Relaxed structures: Cr2Rh3

One point defect at a time was put into Cr2Rh3: Cr-on-Rh antisite (next to 4 Cr and 8 Rh); He interstitial; O interstitial. The perfect cell has 25 atoms. Its lattice was held, and the atoms relaxed.

A neutral Cr-on-Rh antisite (next to 4 Cr and 8 Rh) in Cr2Rh3 (I4/mmm), 25-atom cell, spin-polarized, relaxed in r2SCAN:
{"group": "I4", "cell": {"a": 5.926, "c": 18.274}, "sites": [["Cr", "2a", 0, 0, 0.0067], ["Cr", "2a", 0, 0, 0.1988], ["Cr", "2a", 0, 0, 0.3991], ["Cr", "8c", 0.0999, 0.2993, 0.8987], ["Cr", "8c", 0.1, 0.2975, 0.7007], ["Rh", "2a", 0, 0, 0.6031], ["Rh", "2a", 0, 0, 0.8012], ["Rh", "8c", 0.099, 0.2998, 0.2999], ["Rh", "8c", 0.1008, 0.3024, 0.1042], ["Rh", "8c", 0.1063, 0.304, 0.4943]]}

A neutral Cr-on-Rh antisite (next to 4 Cr and 8 Rh) in Cr2Rh3 (I4/mmm), 25-atom cell, spin-polarized, relaxed in PBEsol:
{"group": "I4", "cell": {"a": 5.898, "c": 18.182}, "sites": [["Cr", "2a", 0, 0, 0.0012], ["Cr", "2a", 0, 0, 0.1998], ["Cr", "2a", 0, 0, 0.4], ["Cr", "8c", 0.0989, 0.2981, 0.8992], ["Cr", "8c", 0.1015, 0.2989, 0.7003], ["Rh", "2a", 0, 0, 0.6065], ["Rh", "2a", 0, 0, 0.7999], ["Rh", "8c", 0.099, 0.2993, 0.1052], ["Rh", "8c", 0.0997, 0.3001, 0.3], ["Rh", "8c", 0.1045, 0.3036, 0.4934]]}

A neutral He interstitial in Cr2Rh3 (I4/mmm), 25-atom cell, relaxed in r2SCAN:
26
Lattice="-2.6504 -5.3007 0 5.3007 -2.6504 0 -3.9755 -1.3252 9.1368" pbc="T T T"
Rh -0.184 -2.606 0.167
Rh 2.628 -2.606 0.156
Cr 1.226 -6.558 1.812
Cr -1.429 -6.534 1.817
Cr -1.428 -3.951 1.813
Cr 1.227 -3.968 1.819
Cr 3.872 -3.92 1.825
Rh -0.101 -5.251 3.524
Rh 2.554 -5.258 3.512
Rh -2.756 -5.244 3.513
Rh -0.1 -2.606 3.498
Rh 2.548 -2.594 3.499
Rh -4.073 -6.571 5.517
Rh -1.398 -6.596 5.545
Rh 1.194 -3.9 5.542
Rh 1.219 -6.568 5.585
Rh -1.421 -3.93 5.588
Cr -2.765 -2.343 7.148
Cr -2.728 -5.499 7.168
Cr -2.725 -7.895 7.302
Cr -0.124 -7.898 7.304
Cr -0.106 -5.252 7.282
He -2.772 -3.907 7.837
Rh -4.078 -6.58 9.114
Rh -1.445 -6.573 9.108
Rh 1.241 -3.936 9.104

A neutral He interstitial in Cr2Rh3 (I4/mmm), 25-atom cell, relaxed in PBEsol:
26
Lattice="-2.6379 -5.2758 0 5.2758 -2.6379 0 -3.9568 -1.3189 9.0912" pbc="T T T"
Rh -0.087 -5.221 0.001
Rh 2.567 -2.588 0.032
Rh -0.145 -2.585 0.209
Cr -1.38 -6.523 1.813
Cr 1.221 -6.549 1.801
Cr -1.408 -3.931 1.821
Cr 1.256 -3.915 1.821
Cr 3.85 -3.889 1.811
Rh -2.723 -5.225 3.506
Rh -0.076 -5.227 3.515
Rh 2.557 -5.227 3.509
Rh -0.083 -2.587 3.5
Rh 2.557 -2.583 3.509
Rh -1.392 -6.561 5.525
Rh -4.032 -6.535 5.519
Rh 1.213 -6.536 5.487
Rh -1.398 -3.904 5.545
Rh 1.225 -3.896 5.538
Cr -2.589 -5.415 7.222
Cr -0.126 -5.202 7.249
Cr -2.617 -2.384 7.212
Cr -2.709 -7.871 7.281
Cr -0.142 -7.883 7.256
He -3.276 -3.924 7.529
Rh -1.402 -9.186 9.078
Rh -1.413 -6.548 9.086

A neutral O interstitial in Cr2Rh3 (I4/mmm), 25-atom cell, relaxed in r2SCAN:
{"group": "I4", "cell": {"a": 5.926, "c": 18.274}, "sites": [["Cr", "2a", 0, 0, 0.4027], ["Cr", "2a", 0, 0, 0.6018], ["Cr", "8c", 0.1019, 0.3045, 0.1026], ["Cr", "8c", 0.1052, 0.3214, 0.9025], ["O", "2a", 0, 0, 0.9048], ["Rh", "2a", 0, 0, 0.0172], ["Rh", "2a", 0, 0, 0.1958], ["Rh", "2a", 0, 0, 0.7961], ["Rh", "8c", 0.0958, 0.2985, 0.3078], ["Rh", "8c", 0.0965, 0.2994, 0.5034], ["Rh", "8c", 0.1006, 0.3004, 0.6951]]}

A neutral O interstitial in Cr2Rh3 (I4/mmm), 25-atom cell, relaxed in PBEsol:
{"group": "I4", "cell": {"a": 5.898, "c": 18.182}, "sites": [["Cr", "2a", 0, 0, 0.4027], ["Cr", "2a", 0, 0, 0.6018], ["Cr", "8c", 0.1023, 0.3043, 0.1026], ["Cr", "8c", 0.1054, 0.3183, 0.9025], ["O", "2a", 0, 0, 0.905], ["Rh", "2a", 0, 0, 0.0168], ["Rh", "2a", 0, 0, 0.1962], ["Rh", "2a", 0, 0, 0.7963], ["Rh", "8c", 0.0956, 0.2986, 0.3076], ["Rh", "8c", 0.0965, 0.2995, 0.5032], ["Rh", "8c", 0.1006, 0.3006, 0.6955]]}
